K2MgTiO4 (Pmm2)

K2MgTiO4 was built from Na2MgTiO4 (Pmm2; itself made from LiMnO2 by substitution) by replacing Na by K.

How was it computed?
Quantum ESPRESSO relaxed the cell in PBEsol, with GBRV 1.5 ultrasoft PBEsol pseudopotentials, cutoffs of 50 Ry for the orbitals and 400 Ry for the density, and Gaussian smearing of 0.02 eV. That geometry also served for MS2 (VASP). A copy was also relaxed with the machine-learned potential SevenNet-l3i5.

Computing times, on virtual CPUs of a shared server
Method | k-points | One run
PBEsol (Quantum ESPRESSO) | 8×6×4 | 1.6 min on 4 CPUs
MS2 (VASP) | 8×6×4 | not given
SevenNet-l3i5 | n/a | under 1 s on 1 CPU
One run is the wall time to compute the 8-atom cell from scratch, at fixed geometry with those k-points, plus any analysis of its bands, orbitals and charges, which differs between methods.

A machine-learned potential finds that this structure, once disturbed, distorts and gains at least 149 meV per atom.

Where are the atoms?
The crystal is orthorhombic (Pmm2). Its primitive cell in POSCAR format:
K2MgTiO4
1.0
3.014 0 0
0 4.4472 0
0 0 7.4568
O K Mg Ti
4 2 1 1
Direct
0.5 0 0.2696
0 0.5 0.0918
0.5 0 0.9321
0 0.5 0.7103
0.5 0.5 0.4011
0 0 0.6126
0.5 0.5 0.8817
0 0 0.1008

Mg has 6 O at 1.98 to 2.26 Å; Ti has 6 O at 1.96 to 2.22 Å.

What does the calculation predict?
Band gap (eV): PBEsol gives 0.54, MS2 gives 0.68
Formation energy (eV/atom): PBEsol gives −2.264, SevenNet-l3i5 gives −2.185
Volume per atom (Å³): PBEsol gives 12.49, SevenNet-l3i5 gives 13.14

In PBEsol the gap is indirect; the valence edge is mainly O p; the conduction edge is mainly Ti d.

What is known of its stability?
At 0 K, SevenNet-l3i5 finds it unstable, with imaginary vibration at the zone centre (down to 423i cm⁻¹).